Relaxed structures: Ba2SrPbSe4

One point defect at a time was put into Ba2SrPbSe4: Se vacancy (next to 3 Ba, 1 Pb and 2 Sr); Pb-on-Se antisite (next to 3 Ba, 2 Pb and 1 Sr). The perfect cell has 32 atoms. Its lattice was held, and the atoms relaxed.

Ba2SrPbSe4 (P2/m), relaxed in HSE06:
{"group": "P2/m", "cell": {"a": 7.863, "b": 4.547, "c": 7.884, "beta": 109.45}, "sites": [["Ba", "1a", 0, 0, 0], ["Ba", "1f", 0, 0.5, 0.5], ["Pb", "1g", 0.5, 0, 0.5], ["Se", "2m", 0.2635, 0, 0.7543], ["Se", "2n", 0.2634, 0.5, 0.2544], ["Sr", "1e", 0.5, 0.5, 0]]}

Ba2SrPbSe4 (P2/m), relaxed in r2SCAN+rVV10:
{"group": "P2/m", "cell": {"a": 7.825, "b": 4.528, "c": 7.853, "beta": 109.46}, "sites": [["Ba", "1a", 0, 0, 0], ["Ba", "1f", 0, 0.5, 0.5], ["Pb", "1g", 0.5, 0, 0.5], ["Se", "2m", 0.264, 0, 0.7548], ["Se", "2n", 0.2637, 0.5, 0.2542], ["Sr", "1e", 0.5, 0.5, 0]]}

A neutral Se vacancy (next to 3 Ba, 1 Pb and 2 Sr) in Ba2SrPbSe4 (P2/m), 32-atom cell, relaxed in HSE06:
31
Lattice="0 -9.094 0 5.2338 4.547 7.437 -10.4922 0 7.4275" pbc="T T T"
Ba -1.298 -6.778 3.682
Ba -1.298 -2.316 3.682
Pb -5.267 0 3.733
Pb 2.311 0 4.046
Se -4 -6.825 5.502
Se -4 -2.269 5.502
Se -7.778 0 5.549
Se -7.751 -4.547 5.578
Se 0.069 -4.547 5.634
Se 3.808 -2.297 5.605
Se 3.808 2.297 5.605
Sr -6.551 -6.852 7.428
Ba -2.653 -4.547 7.437
Sr -6.551 -2.242 7.428
Ba -10.44 0 7.446
Ba -2.593 0 7.385
Sr 1.354 -2.342 7.483
Sr 1.354 2.342 7.483
Se -5.165 0 9.082
Se -5.368 -4.547 9.246
Se 2.524 0 9.244
Se -9.098 -6.793 9.333
Se 2.557 -4.547 9.296
Se -9.098 -2.301 9.333
Se -1.212 -2.262 9.288
Se -1.212 2.262 9.288
Pb -7.884 -4.547 11.116
Ba -4.006 -2.234 11.115
Pb -0.036 0 11.14
Ba -4.006 2.234 11.115
Ba -5.235 0 14.844

A neutral Se vacancy (next to 3 Ba, 1 Pb and 2 Sr) in Ba2SrPbSe4 (P2/m), 32-atom cell, relaxed in PBEsol:
31
Lattice="0 -8.9854 0 5.1616 4.4927 7.3476 -10.3586 0 7.3459" pbc="T T T"
Ba -1.279 -6.709 3.649
Ba -1.279 -2.277 3.649
Pb 2.306 0 3.97
Se -3.951 -6.742 5.443
Se -3.951 -2.244 5.443
Se -7.659 -4.493 5.519
Se 3.76 -2.268 5.542
Se -7.687 0 5.485
Se 3.76 2.269 5.542
Se 0.065 -4.493 5.572
Sr -6.471 -6.767 7.336
Ba -10.331 -4.493 7.334
Sr -6.471 -2.218 7.336
Ba -2.562 0 7.295
Ba -2.625 -4.493 7.352
Sr 1.324 -2.302 7.392
Ba -10.306 0 7.363
Sr 1.324 2.302 7.392
Se -5.116 0 8.978
Se -5.303 -4.493 9.136
Se 2.5 0 9.147
Se -8.975 -6.725 9.232
Se 2.515 -4.493 9.175
Se -8.975 -2.261 9.232
Se -1.21 -2.235 9.181
Se -1.21 2.235 9.181
Pb -7.782 -4.493 11.009
Pb -0.04 -4.493 11.021
Ba -3.964 -2.209 10.988
Pb -0.032 0 11.014
Ba -3.964 2.209 10.988

A neutral Se vacancy (next to 3 Ba, 1 Pb and 2 Sr) in Ba2SrPbSe4 (P2/m), 32-atom cell, relaxed in r2SCAN:
31
Lattice="0 -9.1099 0 5.2361 4.5549 7.4464 -10.5047 0 7.4424" pbc="T T T"
Ba -1.296 -6.793 3.692
Ba -1.296 -2.317 3.692
Pb -5.278 0 3.738
Pb 2.31 0 4.058
Se -4.009 -6.835 5.512
Se -4.009 -2.275 5.512
Se -7.761 -4.555 5.591
Se 0.07 -4.555 5.649
Se 3.807 -2.303 5.616
Se -7.789 0 5.559
Se 3.807 2.303 5.616
Sr -6.56 -6.863 7.437
Sr -6.56 -2.246 7.437
Ba -2.592 0 7.391
Ba -2.66 -4.555 7.45
Sr 1.353 -2.347 7.498
Ba -10.449 0 7.462
Sr 1.353 2.347 7.498
Se -5.174 0 9.086
Se -9.103 -6.806 9.348
Se -5.38 -4.555 9.256
Se 2.557 -4.555 9.308
Se -9.103 -2.304 9.348
Se -1.217 -2.267 9.302
Se 2.525 0 9.257
Se -1.217 2.267 9.302
Pb -7.892 -4.555 11.135
Ba -4.019 -2.237 11.131
Ba -4.019 2.237 11.131
Pb -0.04 0 11.161
Ba -5.245 0 14.868

A neutral Se vacancy (next to 3 Ba, 1 Pb and 2 Sr) in Ba2SrPbSe4 (P2/m), 32-atom cell, relaxed in r2SCAN+rVV10:
31
Lattice="0 -9.0562 0 5.2061 4.5281 7.4056 -10.4439 0 7.4012" pbc="T T T"
Ba -1.284 -6.761 3.679
Ba -1.284 -2.295 3.679
Pb 2.305 0 4.024
Se -3.988 -6.795 5.481
Se -3.988 -2.262 5.481
Se -7.746 0 5.526
Se -7.716 -4.528 5.562
Se 0.071 -4.528 5.619
Se 3.786 -2.288 5.583
Se 3.786 2.288 5.583
Ba -2.574 0 7.346
Sr -6.523 -6.822 7.394
Ba -10.418 -4.528 7.385
Ba -2.647 -4.528 7.41
Sr -6.523 -2.234 7.394
Ba -10.39 0 7.419
Sr 1.339 -2.323 7.453
Sr 1.339 2.323 7.453
Se -5.154 0 9.041
Se -5.351 -4.528 9.205
Se 2.514 0 9.213
Se -9.045 -6.771 9.298
Se 2.537 -4.528 9.253
Se -9.045 -2.285 9.298
Se -1.213 -2.253 9.253
Se -1.213 2.253 9.253
Pb -7.843 -4.528 11.079
Pb -0.041 -4.528 11.115
Ba -3.995 -2.224 11.071
Pb -0.035 0 11.101
Ba -3.995 2.224 11.071

A neutral Pb-on-Se antisite (next to 3 Ba, 2 Pb and 1 Sr) in Ba2SrPbSe4 (P2/m), 32-atom cell, spin-polarized, relaxed in HSE06:
32
Lattice="0 -9.094 0 5.2338 4.547 7.437 -10.4922 0 7.4275" pbc="T T T"
Pb 2.589 -4.382 3.718
Ba -1.328 -2.273 3.72
Pb 2.589 -0.165 3.718
Ba -1.427 -6.82 3.768
Se -3.997 -6.82 5.535
Se -4.032 -2.273 5.529
Se 3.809 2.273 5.535
Se -7.784 -4.537 5.584
Se 0.077 -4.53 5.608
Se -7.784 -0.01 5.584
Se 0.077 -0.017 5.608
Se 3.944 -2.273 5.745
Sr -6.427 -6.82 7.274
Ba -2.617 -4.523 7.442
Sr -6.554 -2.273 7.403
Ba -2.617 -0.024 7.442
Ba 5.194 0.099 7.401
Sr 1.295 2.273 7.404
Ba 5.194 4.448 7.401
Sr 1.317 -2.273 7.45
Se -5.34 -4.54 9.212
Se -5.34 -0.007 9.212
Se 2.496 -4.562 9.271
Se -9.077 -2.273 9.336
Se -1.226 -2.273 9.345
Se 2.496 0.015 9.271
Se -1.234 2.273 9.322
Pb -8.944 -6.82 9.497
Pb -0.029 0.038 11.12
Ba -3.999 2.273 11.118
Pb -0.029 4.509 11.12
Ba -3.977 -2.273 11.159

A neutral Pb-on-Se antisite (next to 3 Ba, 2 Pb and 1 Sr) in Ba2SrPbSe4 (P2/m), 32-atom cell, spin-polarized, relaxed in PBEsol:
32
Lattice="0 -8.9854 0 5.1616 4.4927 7.3476 -10.3586 0 7.3459" pbc="T T T"
Ba -1.384 -6.739 3.719
Pb 2.559 -4.339 3.693
Ba -1.305 -2.246 3.68
Pb 2.559 -0.153 3.693
Se -3.938 -6.739 5.462
Se -7.692 -4.482 5.516
Se -3.979 -2.246 5.472
Se -7.692 -0.011 5.516
Se 3.75 2.246 5.462
Se 0.075 -4.475 5.554
Se 0.075 -0.017 5.554
Se 3.887 -2.246 5.68
Sr -6.352 -6.739 7.178
Sr -6.478 -2.246 7.318
Ba 5.127 0.104 7.318
Sr 1.272 2.246 7.329
Ba 5.127 4.389 7.318
Ba -2.588 -4.471 7.355
Sr 1.293 -2.246 7.374
Ba -2.588 -0.022 7.355
Se -5.281 -4.489 9.101
Se -5.281 -0.003 9.101
Se 2.467 -4.508 9.162
Se -8.965 -2.246 9.231
Se -1.223 -2.246 9.237
Se 2.467 0.015 9.162
Se -1.23 2.246 9.207
Pb -8.83 -6.739 9.357
Ba -3.942 -2.246 11.023
Pb -0.033 0.033 10.994
Ba -3.953 2.246 10.984
Pb -0.033 4.459 10.994

A neutral Pb-on-Se antisite (next to 3 Ba, 2 Pb and 1 Sr) in Ba2SrPbSe4 (P2/m), 32-atom cell, spin-polarized, relaxed in r2SCAN:
32
Lattice="0 -9.1099 0 5.2361 4.5549 7.4464 -10.5047 0 7.4424" pbc="T T T"
Pb 2.59 -4.394 3.72
Ba -1.329 -2.277 3.727
Pb 2.59 -0.161 3.72
Ba -1.423 -6.832 3.772
Se -4.004 -6.832 5.546
Se -4.039 -2.277 5.541
Se 3.809 2.277 5.545
Se -7.793 -4.545 5.598
Se 0.078 -4.538 5.623
Se -7.793 -0.01 5.598
Se 0.078 -0.017 5.623
Se 3.94 -2.277 5.755
Sr -6.441 -6.832 7.289
Sr -6.563 -2.277 7.414
Ba 5.198 0.098 7.413
Sr 1.294 2.277 7.417
Ba 5.198 4.457 7.413
Ba -2.622 -4.532 7.454
Sr 1.315 -2.277 7.463
Ba -2.622 -0.023 7.454
Se -5.349 -4.548 9.222
Se -5.349 -0.007 9.222
Se 2.494 -4.571 9.281
Se 2.494 0.016 9.281
Se -1.236 2.277 9.335
Se -9.086 -2.277 9.35
Se -1.229 -2.277 9.359
Pb -8.957 -6.832 9.506
Pb -0.032 0.036 11.138
Ba -4.006 2.277 11.137
Pb -0.032 4.518 11.138
Ba -3.99 -2.277 11.176

A neutral Pb-on-Se antisite (next to 3 Ba, 2 Pb and 1 Sr) in Ba2SrPbSe4 (P2/m), 32-atom cell, spin-polarized, relaxed in r2SCAN+rVV10:
32
Lattice="0 -9.0562 0 5.2061 4.5281 7.4056 -10.4439 0 7.4012" pbc="T T T"
Ba -1.406 -6.792 3.749
Pb 2.582 -4.37 3.705
Ba -1.317 -2.264 3.706
Pb 2.582 -0.158 3.705
Se -3.983 -6.792 5.512
Se -4.016 -2.264 5.511
Se 3.78 2.264 5.506
Se -7.749 -4.519 5.565
Se 0.081 -4.511 5.593
Se -7.749 -0.01 5.565
Se 0.081 -0.017 5.593
Se 3.913 -2.264 5.72
Sr -6.41 -6.792 7.252
Ba -2.607 -4.506 7.411
Sr -6.527 -2.264 7.373
Sr 1.306 -2.264 7.424
Ba -2.607 -0.022 7.411
Ba 5.17 0.099 7.374
Sr 1.285 2.264 7.38
Ba 5.17 4.43 7.374
Se -5.322 -4.522 9.172
Se 2.481 -4.544 9.23
Se -5.322 -0.006 9.172
Se 2.481 0.015 9.23
Se -9.031 -2.264 9.297
Se -1.223 -2.264 9.31
Se -1.229 2.264 9.283
Pb -8.908 -6.792 9.448
Ba -3.969 -2.264 11.112
Pb -0.03 0.033 11.08
Ba -3.981 2.264 11.074
Pb -0.03 4.495 11.08
